Hexagonal Ti4InAlP2 from first principles

Ti4InAlP2 was modelled from Ti4InAlN2 (P-6m2; itself made from Ti2AlN by substitution) by replacing N by P.

PBE: plane-wave DFT (VASP), gave the structure
MACE-MPA-0: machine-learned potential, relaxed for itself

Computing times, on virtual CPUs of a shared server
Method | k-points | One run
PBE (VASP) | 13×13×3 | 4.3 min on 1 CPU
TPSS (VASP) | 13×13×3 | 19 min on 4 CPUs
MACE-MPA-0 | n/a | under 1 s on 1 CPU
One run is the wall time to compute the 8-atom cell from scratch, at fixed geometry with those k-points, plus any analysis of its bands, orbitals and charges, which differs between methods.

The density of states is a broadened average over interpolated bands, and can be 20% or more from the value at the Fermi level itself. The formation energy's elemental references include orthorhombic P.

Hexagonal, P-6m2 (No. 187), with a = 3.389 Å, c = 14.162 Å
P 2h (1/3, 2/3, 0.2423)
Al 1a (0, 0, 0)
Ti 2i (2/3, 1/3, 0.1446), 2g (0, 0, 0.3391)
In 1f (2/3, 1/3, 1/2)

Formation energy (eV/atom): PBE gives −0.717, MACE-MPA-0 gives −0.690
Volume per atom (Å³): PBE gives 17.60, MACE-MPA-0 gives 17.43
Bulk modulus (GPa): MACE-MPA-0 gives 114
Density of states at E_F (states/eV per atom): PBE gives 0.45

It has no band gap in PBE, and the states at the Fermi level are mainly Ti d.

At 0 K, MACE-MPA-0 finds no imaginary vibration in a supercell of 32 atoms.